Relaxed structures: GeSiN2O

In GeSiN2O, every Si atom was replaced by Hf or Pb. Each began in the structure of GeSiN2O, and the atoms and the lattice relaxed within its symmetry.

GeSiN2O (Cm), relaxed in r2SCAN (our DFT code):
{"group": "Cm", "cell": {"a": 10.168, "b": 2.977, "c": 4.771, "beta": 117.42}, "sites": [["Ge", "2a", 0.322, 0, 0.0734], ["N", "2a", 0.2094, 0, 0.2844], ["N", "2a", 0.2877, 0.5, 0.8351], ["O", "2a", 0.0057, 0.5, 0.3766], ["Si", "2a", 0.1752, 0.5, 0.43]]}

GeSiN2O (Cm), relaxed in LAK (VASP):
{"group": "Cm", "cell": {"a": 10.223, "b": 3.001, "c": 4.807, "beta": 117.33}, "sites": [["Ge", "2a", 0.3215, 0, 0.0725], ["N", "2a", 0.2096, 0, 0.2878], ["N", "2a", 0.2867, 0.5, 0.8323], ["O", "2a", 0.0068, 0.5, 0.3763], ["Si", "2a", 0.1754, 0.5, 0.4306]]}

GeHfN2O (Cm), relaxed in r2SCAN (our DFT code):
{"group": "Cm", "cell": {"a": 11.362, "b": 3.22, "c": 5.397, "beta": 117.83}, "sites": [["Ge", "2a", 0.3173, 0, 0.555], ["Hf", "2a", 0.18, 0.5, 0.9218], ["N", "2a", 0.2391, 0, 0.1705], ["N", "2a", 0.2734, 0.5, 0.6725], ["O", "2a", 0.4903, 0, 0.6807]]}

GeHfN2O (Cm), relaxed in LAK (VASP):
{"group": "Cm", "cell": {"a": 11.421, "b": 3.253, "c": 5.429, "beta": 117.9}, "sites": [["Ge", "2a", 0.1832, 0.5, 0.4456], ["Hf", "2a", 0.3198, 0, 0.0774], ["N", "2a", 0.227, 0, 0.3264], ["N", "2a", 0.2616, 0.5, 0.8321], ["O", "2a", 0.0085, 0.5, 0.318]]}

GePbN2O (Cm), unstable to distortion according to a learned potential, relaxed in r2SCAN (our DFT code):
{"group": "Cm", "cell": {"a": 11.043, "b": 3.286, "c": 5.281, "beta": 118.53}, "sites": [["Ge", "2a", 0.3285, 0, 0.5711], ["N", "2a", 0.1893, 0, 0.1919], ["N", "2a", 0.3125, 0.5, 0.7317], ["O", "2a", 0.4867, 0, 0.5711], ["Pb", "2a", 0.183, 0.5, 0.9347]]}

GePbN2O (Cm), unstable to distortion according to a learned potential, relaxed in PBEsol (our DFT code):
{"group": "Cm", "cell": {"a": 11.043, "b": 3.287, "c": 5.268, "beta": 118.43}, "sites": [["Ge", "2a", 0.171, 0.5, 0.4284], ["N", "2a", 0.1855, 0, 0.2638], ["N", "2a", 0.3125, 0.5, 0.8078], ["O", "2a", 0.0132, 0.5, 0.4337], ["Pb", "2a", 0.3178, 0, 0.0658]]}

GePbN2O (Cm), unstable to distortion according to a learned potential, relaxed in LAK (VASP):
{"group": "Cm", "cell": {"a": 11.189, "b": 3.332, "c": 5.367, "beta": 118.61}, "sites": [["Ge", "2a", 0.3284, 0, 0.0856], ["N", "2a", 0.1888, 0, 0.1854], ["N", "2a", 0.3131, 0.5, 0.8946], ["O", "2a", 0.4867, 0, 0.4025], ["Pb", "2a", 0.1831, 0.5, 0.4315]]}
